Relaxed structures: C24H20Si

Biaxial strain was applied to C24H20Si in the (110) plane. Positive strain is tensile. The atoms and the rest of the lattice relaxed, so that the only stress is the imposed one.

C24H20Si (P-421c), relaxed in HSE06+D3 (VASP):
{"group": "P-42_1c", "cell": {"a": 11.475, "c": 6.647}, "sites": [["C", "8e", 0.0158, 0.8672, 0.1633], ["C", "8e", 0.0444, 0.6691, 0.4061], ["C", "8e", 0.045, 0.3266, 0.2658], ["C", "8e", 0.0583, 0.2287, 0.145], ["C", "8e", 0.1038, 0.862, 0.309], ["C", "8e", 0.1185, 0.7639, 0.4283], ["H", "8e", 0.0568, 0.5928, 0.4995], ["H", "8e", 0.0641, 0.1612, 0.6683], ["H", "8e", 0.1007, 0.3955, 0.7498], ["H", "8e", 0.1283, 0.2268, 0.0358], ["H", "8e", 0.1862, 0.7618, 0.5417], ["Si", "2a", 0, 0, 0]]}

C24H20Si (P-421c), relaxed in rVV10 (our DFT code):
{"group": "P-42_1c", "cell": {"a": 11.495, "c": 6.481}, "sites": [["C", "8e", 0.0154, 0.866, 0.1676], ["C", "8e", 0.0431, 0.6654, 0.4162], ["C", "8e", 0.0478, 0.3285, 0.2732], ["C", "8e", 0.0607, 0.2295, 0.1495], ["C", "8e", 0.1051, 0.859, 0.3159], ["C", "8e", 0.1192, 0.7597, 0.4381], ["H", "8e", 0.055, 0.5884, 0.5117], ["H", "8e", 0.0677, 0.1641, 0.6616], ["H", "8e", 0.0992, 0.3914, 0.7574], ["H", "8e", 0.1318, 0.2264, 0.0385], ["H", "8e", 0.1881, 0.7562, 0.5534], ["Si", "2a", 0, 0, 0]]}

C24H20Si (P-421c), relaxed in r2SCAN+D3(BJ) (our DFT code):
{"group": "P-42_1c", "cell": {"a": 11.486, "c": 6.446}, "sites": [["C", "8e", 0.0151, 0.8667, 0.167], ["C", "8e", 0.0432, 0.6667, 0.414], ["C", "8e", 0.0475, 0.327, 0.2717], ["C", "8e", 0.0605, 0.2283, 0.1489], ["C", "8e", 0.1044, 0.8595, 0.3149], ["C", "8e", 0.1188, 0.7605, 0.4362], ["H", "8e", 0.0553, 0.5899, 0.5087], ["H", "8e", 0.0675, 0.163, 0.6623], ["H", "8e", 0.1011, 0.392, 0.7558], ["H", "8e", 0.1314, 0.2249, 0.0384], ["H", "8e", 0.1872, 0.7569, 0.5514], ["Si", "2a", 0, 0, 0]]}

C24H20Si (P-421c), relaxed in r2SCAN+D3(BJ)-ATM (our DFT code):
{"group": "P-42_1c", "cell": {"a": 11.512, "c": 6.523}, "sites": [["C", "8e", 0.0153, 0.8672, 0.1655], ["C", "8e", 0.0443, 0.668, 0.4099], ["C", "8e", 0.0455, 0.3268, 0.2679], ["C", "8e", 0.0591, 0.2284, 0.1464], ["C", "8e", 0.1037, 0.861, 0.3131], ["C", "8e", 0.1186, 0.7624, 0.4331], ["H", "8e", 0.0567, 0.5913, 0.5036], ["H", "8e", 0.0656, 0.1613, 0.6637], ["H", "8e", 0.1008, 0.395, 0.7512], ["H", "8e", 0.1293, 0.2258, 0.036], ["H", "8e", 0.1865, 0.7596, 0.5477], ["Si", "2a", 0, 0, 0]]}

C24H20Si (P-421c), -1% biaxial strain in the (110) plane, relaxed in rVV10 (our DFT code):
{"group": "Ccc2", "cell": {"a": 16.094, "b": 16.413, "c": 6.416}, "sites": [["C", "8d", 0.0605, 0.1101, 0.7232], ["C", "8d", 0.0611, 0.3961, 0.4199], ["C", "8d", 0.0687, 0.3116, 0.4408], ["C", "8d", 0.1037, 0.1662, 0.8467], ["C", "8d", 0.1038, 0.0611, 0.5817], ["C", "8d", 0.1107, 0.4376, 0.276], ["C", "8d", 0.1253, 0.2687, 0.3169], ["C", "8d", 0.1665, 0.3943, 0.1507], ["C", "8d", 0.1748, 0.3091, 0.1677], ["C", "8d", 0.1899, 0.0698, 0.5611], ["C", "8d", 0.1903, 0.1756, 0.8298], ["C", "8d", 0.2325, 0.1268, 0.6831], ["H", "8d", 0.0068, 0.1045, 0.2376], ["H", "8d", 0.0167, 0.4289, 0.5168], ["H", "8d", 0.0317, 0.2797, 0.557], ["H", "8d", 0.0689, 0.2037, 0.9565], ["H", "8d", 0.0712, 0.0164, 0.4862], ["H", "8d", 0.1061, 0.4963, 0.7612], ["H", "8d", 0.1315, 0.203, 0.3389], ["H", "8d", 0.2006, 0.3664, 0.6621], ["H", "8d", 0.2048, 0.4276, 0.0396], ["H", "8d", 0.2233, 0.0332, 0.4472], ["Si", "4c", 0.25, 0.25, 0.9984]]}

C24H20Si (P-421c), -1% biaxial strain in the (110) plane, relaxed in r2SCAN+D3(BJ)-ATM (our DFT code):
{"group": "Ccc2", "cell": {"a": 16.133, "b": 16.446, "c": 6.445}, "sites": [["C", "8d", 0.062, 0.3945, 0.4141], ["C", "8d", 0.0623, 0.1102, 0.7282], ["C", "8d", 0.0706, 0.3108, 0.4366], ["C", "8d", 0.1049, 0.1662, 0.8498], ["C", "8d", 0.1053, 0.0621, 0.5874], ["C", "8d", 0.1107, 0.4357, 0.271], ["C", "8d", 0.1271, 0.2685, 0.3146], ["C", "8d", 0.1664, 0.393, 0.1477], ["C", "8d", 0.1756, 0.3087, 0.1658], ["C", "8d", 0.1905, 0.0717, 0.5653], ["C", "8d", 0.1907, 0.1764, 0.8319], ["C", "8d", 0.2326, 0.1285, 0.6853], ["H", "8d", 0.0042, 0.104, 0.2439], ["H", "8d", 0.0177, 0.4268, 0.5095], ["H", "8d", 0.0344, 0.2791, 0.5525], ["H", "8d", 0.0705, 0.203, 0.9594], ["H", "8d", 0.0732, 0.0175, 0.4937], ["H", "8d", 0.1054, 0.4988, 0.755], ["H", "8d", 0.134, 0.2035, 0.3376], ["H", "8d", 0.2013, 0.3641, 0.6631], ["H", "8d", 0.2039, 0.4261, 0.0368], ["H", "8d", 0.2237, 0.0358, 0.4516], ["Si", "4c", 0.25, 0.25, 0.9985]]}

C24H20Si (P-421c), -0.5% biaxial strain in the (110) plane, relaxed in HSE06+D3 (VASP):
{"group": "Ccc2", "cell": {"a": 16.028, "b": 16.173, "c": 6.742}, "sites": [["C", "8d", 0.0621, 0.3933, 0.4053], ["C", "8d", 0.0634, 0.1075, 0.7351], ["C", "8d", 0.0731, 0.3086, 0.4272], ["C", "8d", 0.1054, 0.1633, 0.8558], ["C", "8d", 0.1071, 0.0619, 0.5952], ["C", "8d", 0.1081, 0.436, 0.2646], ["C", "8d", 0.1293, 0.2669, 0.3072], ["C", "8d", 0.1636, 0.3937, 0.1432], ["C", "8d", 0.1752, 0.3085, 0.1613], ["C", "8d", 0.1913, 0.1755, 0.8378], ["C", "8d", 0.1924, 0.0736, 0.5735], ["C", "8d", 0.2338, 0.1301, 0.6928], ["H", "8d", 0.0034, 0.0998, 0.2507], ["H", "8d", 0.0179, 0.4253, 0.4994], ["H", "8d", 0.0389, 0.2757, 0.5408], ["H", "8d", 0.0705, 0.1983, 0.9646], ["H", "8d", 0.0754, 0.0174, 0.5019], ["H", "8d", 0.101, 0.4977, 0.749], ["H", "8d", 0.1383, 0.2011, 0.3297], ["H", "8d", 0.199, 0.4279, 0.0337], ["H", "8d", 0.1998, 0.3604, 0.6707], ["H", "8d", 0.2262, 0.0398, 0.4607], ["Si", "4c", 0.25, 0.25, 0.9995]]}

C24H20Si (P-421c), -0.5% biaxial strain in the (110) plane, relaxed in rVV10 (our DFT code):
{"group": "Ccc2", "cell": {"a": 16.175, "b": 16.329, "c": 6.448}, "sites": [["C", "8d", 0.0612, 0.396, 0.4179], ["C", "8d", 0.0612, 0.1094, 0.7258], ["C", "8d", 0.0697, 0.3112, 0.4397], ["C", "8d", 0.104, 0.0609, 0.5831], ["C", "8d", 0.1043, 0.1656, 0.8492], ["C", "8d", 0.1101, 0.438, 0.274], ["C", "8d", 0.1263, 0.2684, 0.3166], ["C", "8d", 0.1659, 0.3947, 0.1494], ["C", "8d", 0.1751, 0.3093, 0.1674], ["C", "8d", 0.1896, 0.07, 0.5612], ["C", "8d", 0.1904, 0.1754, 0.8311], ["C", "8d", 0.2322, 0.1269, 0.6832], ["H", "8d", 0.0057, 0.1036, 0.2416], ["H", "8d", 0.0168, 0.4287, 0.5142], ["H", "8d", 0.0333, 0.2789, 0.556], ["H", "8d", 0.07, 0.2027, 0.9601], ["H", "8d", 0.0714, 0.0162, 0.4879], ["H", "8d", 0.1047, 0.4957, 0.7583], ["H", "8d", 0.1331, 0.2025, 0.3392], ["H", "8d", 0.2013, 0.3659, 0.6607], ["H", "8d", 0.2034, 0.4284, 0.0378], ["H", "8d", 0.2226, 0.0338, 0.4461], ["Si", "4c", 0.25, 0.25, 0.999]]}

C24H20Si (P-421c), -0.5% biaxial strain in the (110) plane, relaxed in r2SCAN+D3(BJ) (our DFT code):
{"group": "Ccc2", "cell": {"a": 16.174, "b": 16.325, "c": 6.417}, "sites": [["C", "8d", 0.0617, 0.3952, 0.415], ["C", "8d", 0.0622, 0.1103, 0.7275], ["C", "8d", 0.0704, 0.3109, 0.4376], ["C", "8d", 0.1047, 0.0617, 0.5858], ["C", "8d", 0.105, 0.1663, 0.85], ["C", "8d", 0.1106, 0.4369, 0.2721], ["C", "8d", 0.127, 0.2684, 0.3158], ["C", "8d", 0.1664, 0.394, 0.1487], ["C", "8d", 0.1756, 0.309, 0.1669], ["C", "8d", 0.1897, 0.0708, 0.5634], ["C", "8d", 0.1907, 0.176, 0.8318], ["C", "8d", 0.2321, 0.1276, 0.6842], ["H", "8d", 0.0043, 0.1045, 0.2434], ["H", "8d", 0.0172, 0.4277, 0.5102], ["H", "8d", 0.0341, 0.2789, 0.5535], ["H", "8d", 0.071, 0.2035, 0.9602], ["H", "8d", 0.0723, 0.017, 0.4915], ["H", "8d", 0.1052, 0.4972, 0.7561], ["H", "8d", 0.1339, 0.203, 0.3388], ["H", "8d", 0.2019, 0.3652, 0.6615], ["H", "8d", 0.2039, 0.4273, 0.0377], ["H", "8d", 0.2224, 0.0346, 0.4487], ["Si", "4c", 0.25, 0.25, 0.9992]]}

C24H20Si (P-421c), -0.5% biaxial strain in the (110) plane, relaxed in r2SCAN+D3(BJ)-ATM (our DFT code):
{"group": "Ccc2", "cell": {"a": 16.215, "b": 16.371, "c": 6.477}, "sites": [["C", "8d", 0.0619, 0.3943, 0.4119], ["C", "8d", 0.0632, 0.1098, 0.7303], ["C", "8d", 0.0711, 0.3103, 0.4348], ["C", "8d", 0.1057, 0.1658, 0.8519], ["C", "8d", 0.1057, 0.062, 0.5888], ["C", "8d", 0.1101, 0.436, 0.2694], ["C", "8d", 0.1277, 0.2681, 0.3139], ["C", "8d", 0.166, 0.3933, 0.1471], ["C", "8d", 0.1758, 0.3087, 0.1658], ["C", "8d", 0.1904, 0.0718, 0.5659], ["C", "8d", 0.191, 0.1762, 0.8331], ["C", "8d", 0.2324, 0.1286, 0.6859], ["H", "8d", 0.0031, 0.1035, 0.2467], ["H", "8d", 0.0174, 0.4265, 0.5063], ["H", "8d", 0.0352, 0.2782, 0.55], ["H", "8d", 0.0716, 0.2024, 0.962], ["H", "8d", 0.0736, 0.0174, 0.4952], ["H", "8d", 0.1044, 0.4984, 0.753], ["H", "8d", 0.135, 0.2029, 0.3371], ["H", "8d", 0.2018, 0.3638, 0.6629], ["H", "8d", 0.203, 0.4267, 0.0365], ["H", "8d", 0.2232, 0.0361, 0.4517], ["Si", "4c", 0.25, 0.25, 0.9994]]}

C24H20Si (P-421c), +0.5% biaxial strain in the (110) plane, relaxed in HSE06+D3 (VASP):
{"group": "Ccc2", "cell": {"a": 16.014, "b": 16.189, "c": 6.81}, "sites": [["C", "8d", 0.0624, 0.1065, 0.4031], ["C", "8d", 0.0631, 0.3915, 0.736], ["C", "8d", 0.0732, 0.1912, 0.4247], ["C", "8d", 0.1053, 0.3362, 0.8561], ["C", "8d", 0.1066, 0.4371, 0.5972], ["C", "8d", 0.1086, 0.0639, 0.2636], ["C", "8d", 0.1293, 0.233, 0.3052], ["C", "8d", 0.1639, 0.1064, 0.1429], ["C", "8d", 0.1751, 0.1916, 0.1604], ["C", "8d", 0.1914, 0.3243, 0.8387], ["C", "8d", 0.1922, 0.4259, 0.5762], ["C", "8d", 0.2338, 0.3698, 0.695], ["H", "8d", 0.0039, 0.3987, 0.2509], ["H", "8d", 0.0184, 0.0743, 0.4967], ["H", "8d", 0.0389, 0.224, 0.5373], ["H", "8d", 0.0705, 0.301, 0.9639], ["H", "8d", 0.0746, 0.4811, 0.504], ["H", "8d", 0.1019, 0.0024, 0.7484], ["H", "8d", 0.1379, 0.2988, 0.3273], ["H", "8d", 0.1995, 0.0723, 0.0347], ["H", "8d", 0.1997, 0.1391, 0.6734], ["H", "8d", 0.2258, 0.4599, 0.4644], ["Si", "4c", 0.25, 0.25, 0.9997]]}

C24H20Si (P-421c), +0.5% biaxial strain in the (110) plane, relaxed in r2SCAN+D3(BJ) (our DFT code):
{"group": "Ccc2", "cell": {"a": 16.169, "b": 16.337, "c": 6.481}, "sites": [["C", "8d", 0.0622, 0.1052, 0.4132], ["C", "8d", 0.0625, 0.3896, 0.7285], ["C", "8d", 0.071, 0.1894, 0.4353], ["C", "8d", 0.1051, 0.3337, 0.8505], ["C", "8d", 0.1052, 0.4378, 0.5874], ["C", "8d", 0.1107, 0.0635, 0.271], ["C", "8d", 0.1274, 0.2318, 0.3137], ["C", "8d", 0.1663, 0.1063, 0.148], ["C", "8d", 0.1758, 0.1912, 0.1659], ["C", "8d", 0.1902, 0.4285, 0.5658], ["C", "8d", 0.1908, 0.3238, 0.8331], ["C", "8d", 0.2324, 0.3718, 0.6863], ["H", "8d", 0.004, 0.3955, 0.2438], ["H", "8d", 0.0179, 0.0728, 0.5084], ["H", "8d", 0.035, 0.2215, 0.5504], ["H", "8d", 0.071, 0.2969, 0.96], ["H", "8d", 0.0729, 0.4822, 0.4932], ["H", "8d", 0.1053, 0.0024, 0.7555], ["H", "8d", 0.1344, 0.2972, 0.3362], ["H", "8d", 0.2015, 0.1355, 0.6643], ["H", "8d", 0.2036, 0.0729, 0.0378], ["H", "8d", 0.2231, 0.4643, 0.452], ["Si", "4c", 0.25, 0.25, 0.9992]]}

C24H20Si (P-421c), +0.5% biaxial strain in the (110) plane, relaxed in r2SCAN+D3(BJ)-ATM (our DFT code):
{"group": "Ccc2", "cell": {"a": 16.2, "b": 16.378, "c": 6.542}, "sites": [["C", "8d", 0.0619, 0.1068, 0.4105], ["C", "8d", 0.064, 0.3911, 0.7313], ["C", "8d", 0.0719, 0.1907, 0.4333], ["C", "8d", 0.1059, 0.3351, 0.853], ["C", "8d", 0.107, 0.438, 0.5901], ["C", "8d", 0.1093, 0.0649, 0.2681], ["C", "8d", 0.1285, 0.2324, 0.3125], ["C", "8d", 0.1651, 0.1071, 0.1457], ["C", "8d", 0.1757, 0.1916, 0.1644], ["C", "8d", 0.1913, 0.3238, 0.8345], ["C", "8d", 0.1918, 0.4273, 0.5676], ["C", "8d", 0.2332, 0.3706, 0.6877], ["H", "8d", 0.0023, 0.3982, 0.2476], ["H", "8d", 0.0177, 0.0748, 0.5051], ["H", "8d", 0.0367, 0.223, 0.5483], ["H", "8d", 0.0714, 0.2993, 0.9629], ["H", "8d", 0.0753, 0.4826, 0.4964], ["H", "8d", 0.1028, 0.0007, 0.7515], ["H", "8d", 0.1364, 0.2976, 0.3355], ["H", "8d", 0.201, 0.1378, 0.6653], ["H", "8d", 0.2014, 0.0735, 0.0351], ["H", "8d", 0.2251, 0.4622, 0.4539], ["Si", "4c", 0.25, 0.25, 0.9992]]}

C24H20Si (P-421c), +1% biaxial strain in the (110) plane, relaxed in HSE06+D3 (VASP):
{"group": "Ccc2", "cell": {"a": 15.93, "b": 16.269, "c": 6.844}, "sites": [["C", "8d", 0.0624, 0.3909, 0.7361], ["C", "8d", 0.0634, 0.1059, 0.4022], ["C", "8d", 0.0734, 0.1903, 0.4228], ["C", "8d", 0.1047, 0.3356, 0.8554], ["C", "8d", 0.1064, 0.4365, 0.5991], ["C", "8d", 0.1098, 0.0639, 0.2627], ["C", "8d", 0.1288, 0.2325, 0.303], ["C", "8d", 0.1646, 0.1067, 0.1419], ["C", "8d", 0.175, 0.1916, 0.1587], ["C", "8d", 0.1912, 0.324, 0.8392], ["C", "8d", 0.1924, 0.4256, 0.5793], ["C", "8d", 0.2342, 0.3697, 0.6976], ["H", "8d", 0.005, 0.3979, 0.25], ["H", "8d", 0.0198, 0.0735, 0.4961], ["H", "8d", 0.0388, 0.2227, 0.5352], ["H", "8d", 0.0694, 0.3004, 0.9615], ["H", "8d", 0.0744, 0.4805, 0.5067], ["H", "8d", 0.1038, 0.0022, 0.7482], ["H", "8d", 0.1368, 0.2981, 0.3247], ["H", "8d", 0.1989, 0.139, 0.677], ["H", "8d", 0.2006, 0.073, 0.0343], ["H", "8d", 0.2265, 0.4597, 0.4691], ["Si", "4c", 0.25, 0.25, 0.9987]]}

C24H20Si (P-421c), +1% biaxial strain in the (110) plane, relaxed in r2SCAN+D3(BJ)-ATM (our DFT code):
{"group": "Ccc2", "cell": {"a": 16.134, "b": 16.459, "c": 6.575}, "sites": [["C", "8d", 0.0624, 0.1064, 0.4096], ["C", "8d", 0.0632, 0.3903, 0.7316], ["C", "8d", 0.0719, 0.19, 0.432], ["C", "8d", 0.1053, 0.3345, 0.8525], ["C", "8d", 0.1066, 0.4372, 0.5915], ["C", "8d", 0.1102, 0.065, 0.2675], ["C", "8d", 0.1281, 0.2319, 0.311], ["C", "8d", 0.1656, 0.1074, 0.1451], ["C", "8d", 0.1756, 0.1916, 0.1633], ["C", "8d", 0.191, 0.3234, 0.8347], ["C", "8d", 0.1917, 0.4268, 0.5699], ["C", "8d", 0.2332, 0.3702, 0.6893], ["H", "8d", 0.0033, 0.3972, 0.2472], ["H", "8d", 0.0184, 0.0743, 0.5043], ["H", "8d", 0.0365, 0.2219, 0.5469], ["H", "8d", 0.0706, 0.2987, 0.9614], ["H", "8d", 0.0748, 0.4816, 0.4982], ["H", "8d", 0.1042, 0.0003, 0.7514], ["H", "8d", 0.1357, 0.2968, 0.3339], ["H", "8d", 0.2007, 0.138, 0.6673], ["H", "8d", 0.2023, 0.0742, 0.035], ["H", "8d", 0.2252, 0.4617, 0.4572], ["Si", "4c", 0.25, 0.25, 0.9989]]}

C24H20Si (P-421c), +1% biaxial strain in the (110) plane, other dimensions held, relaxed in HSE06+D3 (VASP):
{"group": "Ccc2", "cell": {"a": 16.108, "b": 16.269, "c": 6.844}, "sites": [["C", "8d", 0.0636, 0.107, 0.4006], ["C", "8d", 0.0638, 0.391, 0.7383], ["C", "8d", 0.0744, 0.1912, 0.4222], ["C", "8d", 0.106, 0.3358, 0.8574], ["C", "8d", 0.107, 0.4362, 0.5998], ["C", "8d", 0.1093, 0.0647, 0.2614], ["C", "8d", 0.13, 0.233, 0.3034], ["C", "8d", 0.1642, 0.107, 0.1414], ["C", "8d", 0.1755, 0.1917, 0.1593], ["C", "8d", 0.1915, 0.324, 0.8399], ["C", "8d", 0.192, 0.425, 0.5787], ["C", "8d", 0.2335, 0.3692, 0.6966], ["H", "8d", 0.0028, 0.3982, 0.2534], ["H", "8d", 0.0199, 0.0749, 0.4937], ["H", "8d", 0.0403, 0.2238, 0.5343], ["H", "8d", 0.0713, 0.3009, 0.9646], ["H", "8d", 0.0751, 0.48, 0.5073], ["H", "8d", 0.1025, 0.0013, 0.7462], ["H", "8d", 0.1387, 0.2984, 0.3257], ["H", "8d", 0.1995, 0.0731, 0.0337], ["H", "8d", 0.2004, 0.1398, 0.6748], ["H", "8d", 0.2254, 0.4589, 0.4676], ["Si", "4c", 0.25, 0.25, 0.9995]]}

C24H20Si (P-421c), +1% biaxial strain in the (110) plane, other dimensions held, relaxed in r2SCAN+D3(BJ) (our DFT code):
{"group": "Ccc2", "cell": {"a": 16.256, "b": 16.418, "c": 6.514}, "sites": [["C", "8d", 0.063, 0.1058, 0.4112], ["C", "8d", 0.0632, 0.389, 0.7301], ["C", "8d", 0.0719, 0.1896, 0.4331], ["C", "8d", 0.1057, 0.4369, 0.5896], ["C", "8d", 0.1057, 0.3334, 0.8514], ["C", "8d", 0.1111, 0.0642, 0.2694], ["C", "8d", 0.1281, 0.2317, 0.3123], ["C", "8d", 0.1667, 0.1068, 0.1472], ["C", "8d", 0.1761, 0.1913, 0.1651], ["C", "8d", 0.1903, 0.4277, 0.568], ["C", "8d", 0.1909, 0.3235, 0.8337], ["C", "8d", 0.2322, 0.3713, 0.6877], ["H", "8d", 0.0029, 0.3949, 0.2456], ["H", "8d", 0.0189, 0.0735, 0.5057], ["H", "8d", 0.036, 0.2216, 0.5476], ["H", "8d", 0.0718, 0.2967, 0.9604], ["H", "8d", 0.0735, 0.4812, 0.496], ["H", "8d", 0.1056, 0.0013, 0.7537], ["H", "8d", 0.1351, 0.2968, 0.3349], ["H", "8d", 0.202, 0.136, 0.6655], ["H", "8d", 0.2037, 0.0735, 0.0374], ["H", "8d", 0.223, 0.4634, 0.4548], ["Si", "4c", 0.25, 0.25, 0.9992]]}

C24H20Si (P-421c), +1% biaxial strain in the (110) plane, other dimensions held, relaxed in r2SCAN+D3(BJ)-ATM (our DFT code):
{"group": "Ccc2", "cell": {"a": 16.296, "b": 16.459, "c": 6.575}, "sites": [["C", "8d", 0.0633, 0.1068, 0.408], ["C", "8d", 0.0642, 0.3895, 0.733], ["C", "8d", 0.0728, 0.1903, 0.4305], ["C", "8d", 0.1063, 0.3339, 0.8536], ["C", "8d", 0.1067, 0.4366, 0.5926], ["C", "8d", 0.1107, 0.0652, 0.2666], ["C", "8d", 0.129, 0.2321, 0.3106], ["C", "8d", 0.1662, 0.1074, 0.1453], ["C", "8d", 0.1763, 0.1915, 0.1638], ["C", "8d", 0.191, 0.4265, 0.5703], ["C", "8d", 0.1912, 0.3232, 0.8352], ["C", "8d", 0.2326, 0.3702, 0.6895], ["H", "8d", 0.0017, 0.396, 0.2491], ["H", "8d", 0.0192, 0.0748, 0.5017], ["H", "8d", 0.0375, 0.2224, 0.5444], ["H", "8d", 0.0723, 0.2979, 0.9625], ["H", "8d", 0.0748, 0.4808, 0.4996], ["H", "8d", 0.1046, 0.0001, 0.7504], ["H", "8d", 0.1366, 0.2969, 0.3335], ["H", "8d", 0.2019, 0.1376, 0.6669], ["H", "8d", 0.2026, 0.0741, 0.0358], ["H", "8d", 0.2238, 0.4617, 0.4574], ["Si", "4c", 0.25, 0.25, 0.9993]]}
